Relaxed structures: In4AlPSb4

In In4AlPSb4, every P atom was replaced by N or As. Each began in the structure of In4AlPSb4, and the atoms and the lattice relaxed within its symmetry.

In4AlNSb4 (R3m), unstable to distortion according to a learned potential, relaxed in PBEsol (our DFT code):
{"group": "R3m", "cell": {"a": 4.348, "c": 54.221}, "sites": [["Al", "3a", 0, 0, 0.0087], ["In", "3a", 0, 0, 0.2001], ["In", "3a", 0, 0, 0.3874], ["In", "3a", 0, 0, 0.6059], ["In", "3a", 0, 0, 0.7942], ["N", "3a", 0, 0, 0.3481], ["Sb", "3a", 0, 0, 0.1486], ["Sb", "3a", 0, 0, 0.5542], ["Sb", "3a", 0, 0, 0.7431], ["Sb", "3a", 0, 0, 0.9596]]}

In4AlNSb4 (R3m), unstable to distortion according to a learned potential, relaxed in HSE06 (our DFT code):
{"group": "R3m", "cell": {"a": 4.382, "c": 54.144}, "sites": [["Al", "3a", 0, 0, 0.0082], ["In", "3a", 0, 0, 0.2003], ["In", "3a", 0, 0, 0.3879], ["In", "3a", 0, 0, 0.6059], ["In", "3a", 0, 0, 0.7945], ["N", "3a", 0, 0, 0.3485], ["Sb", "3a", 0, 0, 0.1485], ["Sb", "3a", 0, 0, 0.554], ["Sb", "3a", 0, 0, 0.743], ["Sb", "3a", 0, 0, 0.9592]]}

In4AlNSb4 (R3m), unstable to distortion according to a learned potential, relaxed in vdW-DF-cx (SIESTA):
{"group": "R3m", "cell": {"a": 4.395, "c": 54.741}, "sites": [["Al", "3a", 0, 0, 0.0086], ["In", "3a", 0, 0, 0.2002], ["In", "3a", 0, 0, 0.3876], ["In", "3a", 0, 0, 0.6059], ["In", "3a", 0, 0, 0.7943], ["N", "3a", 0, 0, 0.348], ["Sb", "3a", 0, 0, 0.1486], ["Sb", "3a", 0, 0, 0.5542], ["Sb", "3a", 0, 0, 0.7431], ["Sb", "3a", 0, 0, 0.9594]]}

In4AlAsSb4 (R3m), relaxed in r2SCAN (our DFT code):
{"group": "R3m", "cell": {"a": 4.516, "c": 55.484}, "sites": [["Al", "3a", 0, 0, 0.0027], ["As", "3a", 0, 0, 0.3473], ["In", "3a", 0, 0, 0.2005], ["In", "3a", 0, 0, 0.3952], ["In", "3a", 0, 0, 0.603], ["In", "3a", 0, 0, 0.7979], ["Sb", "3a", 0, 0, 0.1496], ["Sb", "3a", 0, 0, 0.5521], ["Sb", "3a", 0, 0, 0.747], ["Sb", "3a", 0, 0, 0.9546]]}

In4AlAsSb4 (R3m), relaxed in PBEsol (our DFT code):
{"group": "R3m", "cell": {"a": 4.494, "c": 55.176}, "sites": [["Al", "3a", 0, 0, 0.003], ["As", "3a", 0, 0, 0.3471], ["In", "3a", 0, 0, 0.2005], ["In", "3a", 0, 0, 0.3951], ["In", "3a", 0, 0, 0.6031], ["In", "3a", 0, 0, 0.7978], ["Sb", "3a", 0, 0, 0.1496], ["Sb", "3a", 0, 0, 0.5522], ["Sb", "3a", 0, 0, 0.747], ["Sb", "3a", 0, 0, 0.9547]]}

In4AlAsSb4 (R3m), relaxed in HSE06 (our DFT code):
{"group": "R3m", "cell": {"a": 4.511, "c": 55.4}, "sites": [["Al", "3a", 0, 0, 0.0026], ["As", "3a", 0, 0, 0.3474], ["In", "3a", 0, 0, 0.2005], ["In", "3a", 0, 0, 0.3954], ["In", "3a", 0, 0, 0.603], ["In", "3a", 0, 0, 0.7979], ["Sb", "3a", 0, 0, 0.1496], ["Sb", "3a", 0, 0, 0.5521], ["Sb", "3a", 0, 0, 0.7471], ["Sb", "3a", 0, 0, 0.9545]]}

In4AlAsSb4 (R3m), relaxed in vdW-DF-cx (SIESTA):
{"group": "R3m", "cell": {"a": 4.533, "c": 55.71}, "sites": [["Al", "3a", 0, 0, 0.997], ["As", "3a", 0, 0, 0.6529], ["In", "3a", 0, 0, 0.2022], ["In", "3a", 0, 0, 0.3969], ["In", "3a", 0, 0, 0.6048], ["In", "3a", 0, 0, 0.7995], ["Sb", "3a", 0, 0, 0.0453], ["Sb", "3a", 0, 0, 0.253], ["Sb", "3a", 0, 0, 0.4478], ["Sb", "3a", 0, 0, 0.8504]]}
